Crystal record: HgBe2STe2 (P3m1)

This crystal was built from HgZn2STe2 (P3m1; itself made from ZnTe by substitution) by replacing Zn by Be.

We optimised the atoms and lattice with plane-wave PBE in VASP, keeping the symmetry. We then ran the hybrid HSE06 (VASP) on the result. For comparison we relaxed it with the machine-learned potential PET-OMat-S and PBEsol (GPAW).

Computing times, on virtual CPUs of a shared server
Method | k-points | One run
PBE (VASP) | 7×7×3 | not given
PBEsol (GPAW) | 7×7×3 | 38 s on 2 CPUs
HSE06 (VASP) | 4×4×2 | not given
PET-OMat-S | n/a | under 1 s on 1 CPU
One run is the wall time to compute the 6-atom cell from scratch, at fixed geometry with those k-points, plus any analysis of its bands, orbitals and charges, which differs between methods.

A machine-learned potential finds that this structure, once disturbed, distorts and gains at least 62 meV per atom. Spin-orbit coupling is left out of the properties listed below, though the crystal holds Hg and Te. The formation energy's elemental references include the S8 molecule.

Property | PBE | HSE06 | PET-OMat-S | PBEsol
Band gap (eV) | 0.00 | 0.53 | n/a | 0.00
Formation energy (eV/atom) | −0.261 | n/a | −0.283 | −0.301
Volume per atom (Å³) | 23.96 | n/a | 23.72 | 23.03
Bulk modulus (GPa) | 50 | n/a | 49 | n/a
Shear modulus (GPa) | 13 | n/a | 16 | n/a
Highest TO phonon at Γ (cm⁻¹) | 571 | n/a | 573 | n/a

It has no band gap in PBE.

At 0 K, PBE finds no imaginary vibration at the zone centre, though PET-OMat-S finds it unstable, with imaginary vibration in a supercell of 24 atoms (down to 48i cm⁻¹).

The crystal is trigonal (P3m1). Its primitive cell in extended XYZ format, in Å:
6
Lattice="4.0315 0 0 -2.0158 3.4914 0 0 0 10.2129" pbc="T T T"
S 0 0 7.565
Be 0 2.328 8.154
Be 0 0 5.487
Te 2.016 1.164 4.644
Te 0 2.328 0.347
Hg 2.016 1.164 1.889

Hg has 4 Te at 2.75 to 2.79 Å.